Crystal record: TiIrSi2 (Pmmm)

TiIrSi2 was modelled from TiNiSi2 (Pmc21; itself made from TiSi by substitution) by replacing Ni by Ir.

The geometry is from PBEsol (420 eV cutoff) under symmetry constraints. Values from the machine-learned potential PET-OMat-S and r2SCAN follow a separate relaxation.

Computing times, on virtual CPUs of a shared Intel Xeon (Granite Rapids) server
Method | k-points | One run
PBEsol | 10×9×9 | 29 s on 1 CPU
r2SCAN | 10×9×9 | 98 s on 1 CPU
PET-OMat-S | n/a | under 1 s on 1 CPU
One run is the wall time to compute the 4-atom cell from scratch, at fixed geometry with those k-points, plus any analysis of its bands, orbitals and charges, which differs between methods.

A machine-learned potential finds that this structure, once disturbed, distorts and gains at least 91 meV per atom. The density of states is a broadened average over interpolated bands, and can be 20% or more from the value at the Fermi level itself. The Fermi velocity is from interpolated bands, which at times puts it 10 to 20% too low.

Property | PBEsol | PET-OMat-S | r2SCAN
Formation energy (eV/atom) | −0.610 | −0.509 | −0.526
Volume per atom (Å³) | 13.48 | 13.87 | 13.60
Bulk modulus (GPa) | 204 | 176 | n/a
Density of states at E_F (states/eV per atom) | 0.54 | n/a | 0.48
Shear modulus (GPa) | 36 | 34 | n/a
Debye temperature from elasticity (K) | 281 | 273 | n/a
Highest phonon at Γ (cm⁻¹) | 404 | 385 | n/a
Mean Fermi velocity (10⁵ m/s) | 4.3 | n/a | 4.8

It has no band gap in PBEsol, and the states at the Fermi level are mainly Ti d and Ir d.

At 0 K, PBEsol finds no imaginary vibration at the zone centre, though PET-OMat-S finds it unstable, with imaginary vibration in a supercell of 32 atoms (down to 77i cm⁻¹).

Orthorhombic, Pmmm (No. 47), with a = 3.500 Å, b = 3.857 Å, c = 3.995 Å
Si 1c (0, 0, 1/2), 1e (0, 1/2, 0)
Ti 1h (1/2, 1/2, 1/2)
Ir 1b (1/2, 0, 0)